Relaxed structures: Al2CO

Biaxial strain was applied to Al2CO in the (001) plane. Positive strain is tensile. The atoms and the rest of the lattice relaxed, so that the only stress is the imposed one.

Al2CO (P-4m2), relaxed in LDA (GPAW):
{"group": "P-4m2", "cell": {"a": 3.269, "c": 4.081}, "sites": [["Al", "2g", 0, 0.5, 0.2405], ["C", "1a", 0, 0, 0], ["O", "1c", 0.5, 0.5, 0.5]]}

Al2CO (P-4m2), relaxed in TM (VASP):
{"group": "P-4m2", "cell": {"a": 3.283, "c": 4.092}, "sites": [["Al", "2g", 0, 0.5, 0.2404], ["C", "1a", 0, 0, 0], ["O", "1c", 0.5, 0.5, 0.5]]}

Al2CO (P-4m2), -2% biaxial strain in the (001) plane, relaxed in r2SCAN (VASP):
{"group": "P-4m2", "cell": {"a": 3.207, "c": 4.247}, "sites": [["Al", "2g", 0, 0.5, 0.238], ["C", "1a", 0, 0, 0], ["O", "1c", 0.5, 0.5, 0.5]]}

Al2CO (P-4m2), -2% biaxial strain in the (001) plane, relaxed in PBEsol (Quantum ESPRESSO):
{"group": "P-4m2", "cell": {"a": 3.228, "c": 4.217}, "sites": [["Al", "2g", 0, 0.5, 0.2395], ["C", "1a", 0, 0, 0], ["O", "1c", 0.5, 0.5, 0.5]]}

Al2CO (P-4m2), -2% biaxial strain in the (001) plane, relaxed in LDA (GPAW):
{"group": "P-4m2", "cell": {"a": 3.203, "c": 4.204}, "sites": [["Al", "2g", 0, 0.5, 0.2387], ["C", "1a", 0, 0, 0], ["O", "1c", 0.5, 0.5, 0.5]]}

Al2CO (P-4m2), -2% biaxial strain in the (001) plane, relaxed in TM (VASP):
{"group": "P-4m2", "cell": {"a": 3.217, "c": 4.217}, "sites": [["Al", "2g", 0, 0.5, 0.2386], ["C", "1a", 0, 0, 0], ["O", "1c", 0.5, 0.5, 0.5]]}

Al2CO (P-4m2), -1% biaxial strain in the (001) plane, relaxed in r2SCAN (VASP):
{"group": "P-4m2", "cell": {"a": 3.24, "c": 4.191}, "sites": [["Al", "2g", 0, 0.5, 0.2387], ["C", "1a", 0, 0, 0], ["O", "1c", 0.5, 0.5, 0.5]]}

Al2CO (P-4m2), -1% biaxial strain in the (001) plane, relaxed in PBEsol (Quantum ESPRESSO):
{"group": "P-4m2", "cell": {"a": 3.26, "c": 4.156}, "sites": [["Al", "2g", 0, 0.5, 0.2404], ["C", "1a", 0, 0, 0], ["O", "1c", 0.5, 0.5, 0.5]]}

Al2CO (P-4m2), -1% biaxial strain in the (001) plane, relaxed in LDA (GPAW):
{"group": "P-4m2", "cell": {"a": 3.236, "c": 4.144}, "sites": [["Al", "2g", 0, 0.5, 0.2396], ["C", "1a", 0, 0, 0], ["O", "1c", 0.5, 0.5, 0.5]]}

Al2CO (P-4m2), -1% biaxial strain in the (001) plane, relaxed in TM (VASP):
{"group": "P-4m2", "cell": {"a": 3.25, "c": 4.155}, "sites": [["Al", "2g", 0, 0.5, 0.2395], ["C", "1a", 0, 0, 0], ["O", "1c", 0.5, 0.5, 0.5]]}

Al2CO (P-4m2), +1% biaxial strain in the (001) plane, relaxed in r2SCAN (VASP):
{"group": "P-4m2", "cell": {"a": 3.305, "c": 4.074}, "sites": [["Al", "2g", 0, 0.5, 0.2404], ["C", "1a", 0, 0, 0], ["O", "1c", 0.5, 0.5, 0.5]]}

Al2CO (P-4m2), +1% biaxial strain in the (001) plane, relaxed in PBEsol (Quantum ESPRESSO):
{"group": "P-4m2", "cell": {"a": 3.326, "c": 4.029}, "sites": [["Al", "2g", 0, 0.5, 0.2424], ["C", "1a", 0, 0, 0], ["O", "1c", 0.5, 0.5, 0.5]]}

Al2CO (P-4m2), +1% biaxial strain in the (001) plane, relaxed in LDA (GPAW):
{"group": "P-4m2", "cell": {"a": 3.302, "c": 4.017}, "sites": [["Al", "2g", 0, 0.5, 0.2414], ["C", "1a", 0, 0, 0], ["O", "1c", 0.5, 0.5, 0.5]]}

Al2CO (P-4m2), +1% biaxial strain in the (001) plane, relaxed in TM (VASP):
{"group": "P-4m2", "cell": {"a": 3.315, "c": 4.028}, "sites": [["Al", "2g", 0, 0.5, 0.2414], ["C", "1a", 0, 0, 0], ["O", "1c", 0.5, 0.5, 0.5]]}

Al2CO (P-4m2), +2% biaxial strain in the (001) plane, relaxed in r2SCAN (VASP):
{"group": "P-4m2", "cell": {"a": 3.338, "c": 4.015}, "sites": [["Al", "2g", 0, 0.5, 0.2414], ["C", "1a", 0, 0, 0], ["O", "1c", 0.5, 0.5, 0.5]]}

Al2CO (P-4m2), +2% biaxial strain in the (001) plane, relaxed in PBEsol (Quantum ESPRESSO):
{"group": "P-4m2", "cell": {"a": 3.359, "c": 3.964}, "sites": [["Al", "2g", 0, 0.5, 0.2435], ["C", "1a", 0, 0, 0], ["O", "1c", 0.5, 0.5, 0.5]]}

Al2CO (P-4m2), +2% biaxial strain in the (001) plane, relaxed in LDA (GPAW):
{"group": "P-4m2", "cell": {"a": 3.334, "c": 3.953}, "sites": [["Al", "2g", 0, 0.5, 0.2425], ["C", "1a", 0, 0, 0], ["O", "1c", 0.5, 0.5, 0.5]]}

Al2CO (P-4m2), +2% biaxial strain in the (001) plane, relaxed in TM (VASP):
{"group": "P-4m2", "cell": {"a": 3.348, "c": 3.962}, "sites": [["Al", "2g", 0, 0.5, 0.2426], ["C", "1a", 0, 0, 0], ["O", "1c", 0.5, 0.5, 0.5]]}

Al2CO (P-4m2), +2% biaxial strain in the (001) plane, other dimensions held, relaxed in r2SCAN (VASP):
{"group": "P-4m2", "cell": {"a": 3.338, "c": 4.133}, "sites": [["Al", "2g", 0, 0.5, 0.239], ["C", "1a", 0, 0, 0], ["O", "1c", 0.5, 0.5, 0.5]]}

Al2CO (P-4m2), +2% biaxial strain in the (001) plane, other dimensions held, relaxed in PBEsol (Quantum ESPRESSO):
{"group": "P-4m2", "cell": {"a": 3.359, "c": 4.093}, "sites": [["Al", "2g", 0, 0.5, 0.2407], ["C", "1a", 0, 0, 0], ["O", "1c", 0.5, 0.5, 0.5]]}

Al2CO (P-4m2), +2% biaxial strain in the (001) plane, other dimensions held, relaxed in LDA (GPAW):
{"group": "P-4m2", "cell": {"a": 3.334, "c": 4.081}, "sites": [["Al", "2g", 0, 0.5, 0.2399], ["C", "1a", 0, 0, 0], ["O", "1c", 0.5, 0.5, 0.5]]}

Al2CO (P-4m2), +2% biaxial strain in the (001) plane, other dimensions held, relaxed in TM (VASP):
{"group": "P-4m2", "cell": {"a": 3.348, "c": 4.092}, "sites": [["Al", "2g", 0, 0.5, 0.2398], ["C", "1a", 0, 0, 0], ["O", "1c", 0.5, 0.5, 0.5]]}
